Relaxed structures: W4Ge3Si5

In W4Ge3Si5, one W atom in 12 (site 2 of 4) was replaced by V, Zr or Mo. All runs used one cell of 36 atoms, in which the atoms and the lattice relaxed.

V substituting for W (site 2 of 4) in W4Ge3Si5 (Cm), 1 in 12, relaxed in PBEsol:
36
Lattice="-4.2887 -4.8467 0.0169 4.2887 -4.8467 -0.0169 -3.6454 0 12.0253" pbc="T T T"
Si -2.49 -6.453 1.045
Si 1.791 -4.847 1.004
Si -2.49 -3.241 1.045
Ge -0.581 -8.101 1.99
Ge -0.642 -4.847 1.979
Ge -0.581 -1.592 1.99
W 1.233 -6.454 3.012
V -3.056 -4.847 3.028
W 1.233 -3.239 3.012
Ge -1.239 -6.439 4.038
Ge -1.239 -3.254 4.038
Ge -5.465 -4.847 4.066
Si -3.627 -6.455 5.036
Si 0.67 -4.847 5.042
Si -3.627 -3.239 5.036
W -1.826 -8.078 6.057
W -1.825 -4.847 6.063
W -1.826 -1.616 6.057
Si 0.015 -6.467 7.015
Si -4.274 -4.847 7.039
Si 0.015 -3.226 7.015
Si -2.419 -6.464 8.004
Si -6.708 -4.847 8.018
Si -2.419 -3.229 8.004
W -4.869 -6.463 8.989
W -0.58 -4.847 8.971
W -4.869 -3.231 8.989
Si -3.066 -8.076 9.98
Si -3.065 -4.847 9.982
Si -3.066 -1.618 9.98
Ge -1.197 -6.467 11.004
Ge -5.486 -4.847 11.013
Ge -1.197 -3.227 11.004
W -3.63 -6.462 11.997
W -7.918 -4.847 12.007
W -3.63 -3.231 11.997

Zr substituting for W (site 2 of 4) in W4Ge3Si5 (Cm), 1 in 12, relaxed in PBEsol:
36
Lattice="-4.3194 -4.8706 0.0203 4.3194 -4.8706 -0.0203 -3.6809 0 12.1109" pbc="T T T"
Si -2.514 -6.527 0.986
Si 1.797 -4.871 0.999
Si -2.514 -3.214 0.986
Ge -0.626 -8.093 1.957
Ge -0.608 -4.871 1.962
Ge -0.626 -1.648 1.957
W 1.24 -6.49 3.031
W 1.24 -3.251 3.031
Zr -3.079 -4.871 3.054
Ge -1.209 -6.52 4.113
Ge -5.551 -4.871 4.129
Ge -1.209 -3.222 4.113
Si -3.652 -6.525 5.141
Si 0.676 -4.871 5.088
Si -3.652 -3.216 5.141
W -1.846 -8.118 6.134
W -1.833 -4.871 6.129
W -1.846 -1.623 6.134
Si 0.009 -6.496 7.084
Si -4.309 -4.871 7.105
Si 0.009 -3.246 7.084
Si -2.441 -6.497 8.07
Si -6.759 -4.871 8.094
Si -2.441 -3.244 8.07
W -0.591 -4.871 9.032
W -4.91 -6.494 9.055
W -4.91 -3.247 9.055
Si -3.097 -8.115 10.042
Si -3.1 -4.871 10.039
Si -3.097 -1.626 10.042
Ge -1.214 -6.493 11.058
Ge -5.537 -4.871 11.081
Ge -1.214 -3.249 11.058
W -3.663 -6.494 12.047
W 0.646 -4.871 12.033
W -3.663 -3.248 12.047

Mo substituting for W (site 2 of 4) in W4Ge3Si5 (Cm), 1 in 12, relaxed in PBEsol:
36
Lattice="-4.2922 -4.8604 0.0175 4.2922 -4.8604 -0.0175 -3.6501 0 12.028" pbc="T T T"
Si -2.49 -6.48 1.022
Si 1.8 -4.86 1.004
Si -2.49 -3.24 1.022
Ge -0.601 -8.103 1.977
Ge -0.611 -4.86 1.975
Ge -0.601 -1.618 1.977
W 1.233 -6.48 3.012
Mo -3.059 -4.86 3.029
W 1.233 -3.241 3.012
Ge -1.223 -6.478 4.052
Ge -5.505 -4.86 4.071
Ge -1.223 -3.243 4.052
Si 0.662 -4.86 5.043
Si -3.633 -6.481 5.06
Si -3.633 -3.239 5.06
W -1.831 -8.102 6.058
W -1.833 -4.86 6.056
W -1.831 -1.619 6.058
Si 0.01 -6.481 7.024
Si -4.282 -4.86 7.043
Si 0.01 -3.24 7.024
Si -2.422 -6.481 8.007
Si -6.714 -4.86 8.025
Si -2.422 -3.24 8.007
W -4.873 -6.481 8.991
W -0.581 -4.86 8.973
W -4.873 -3.24 8.991
Si -3.069 -8.1 9.982
Si -3.069 -4.86 9.981
Si -3.069 -1.621 9.982
Ge -1.196 -6.481 10.998
Ge -5.488 -4.86 11.014
Ge -1.196 -3.24 10.998
W -3.632 -6.479 12
W -7.922 -4.86 12.02
W -3.632 -3.242 12
